Relaxed structures: ZrTi2N3

Films of ZrTi2N3 with (10-10) faces were cut to different thicknesses. Each has the bulk's composition, and bare surfaces. Indices refer to the conventional cell of the ordered crystal (P-3m1). On the cubic axes of the simpler crystal in which Ti and Zr aren't told apart, (10-10) is of the type {211}. The in-plane lattice was held at the bulk's, and all atoms relaxed.

The (10-10) surface of ZrTi2N3 (P-3m1), 5.4 Å film, relaxed in PBE (VASP):
12
Lattice="3.094 0 0 0 7.564 0 0 0 17.4633" pbc="T T F"
N 0 1.328 6.638
Ti 0 5.008 6.823
Zr 1.547 0.16 7.267
N 1.547 3.896 7.443
Ti 0 2.571 8.103
N 0 6.235 8.313
N 1.547 1.329 9.151
Ti 1.547 4.993 9.361
N 0 3.668 10.02
Zr 0 7.404 10.196
Ti 1.547 2.556 10.641
N 1.547 6.236 10.826

The (10-10) surface of ZrTi2N3 (P-3m1), 8.0 Å film, relaxed in PBE (VASP):
18
Lattice="3.094 0 0 0 7.564 0 0 0 20.1413" pbc="T T F"
N 0 1.351 6.648
Ti 0 4.936 6.823
Zr 1.547 0.166 7.19
N 1.547 3.858 7.46
Ti 0 2.549 8.229
N 0 6.209 8.283
N 1.547 1.31 9.098
Ti 1.547 4.987 9.286
Zr 0 0 10.071
N 0 3.782 10.071
Ti 1.547 2.577 10.855
N 1.547 6.254 11.043
N 0 1.355 11.859
Ti 0 5.015 11.913
N 1.547 3.706 12.681
Zr 1.547 7.398 12.952
Ti 0 2.628 13.319
N 0 6.213 13.493

The (10-10) surface of ZrTi2N3 (P-3m1), 10.7 Å film, relaxed in PBE (VASP):
24
Lattice="3.094 0 0 0 7.564 0 0 0 22.8193" pbc="T T F"
N 0 1.338 6.658
Ti 0 4.892 6.814
Zr 1.547 0.135 7.162
N 1.547 3.825 7.46
Ti 0 2.52 8.243
N 0 6.193 8.258
N 1.547 1.302 9.101
Ti 1.547 4.978 9.276
Zr 0 7.535 10.009
N 0 3.757 10.085
Ti 1.547 2.607 10.987
N 1.547 6.227 11.003
N 0 1.337 11.816
Ti 0 4.957 11.832
N 1.547 3.807 12.735
Zr 1.547 0.029 12.81
Ti 0 2.586 13.543
N 0 6.262 13.718
N 1.547 1.371 14.561
Ti 1.547 5.044 14.576
N 0 3.739 15.359
Zr 0 7.429 15.657
Ti 1.547 2.672 16.006
N 1.547 6.226 16.162
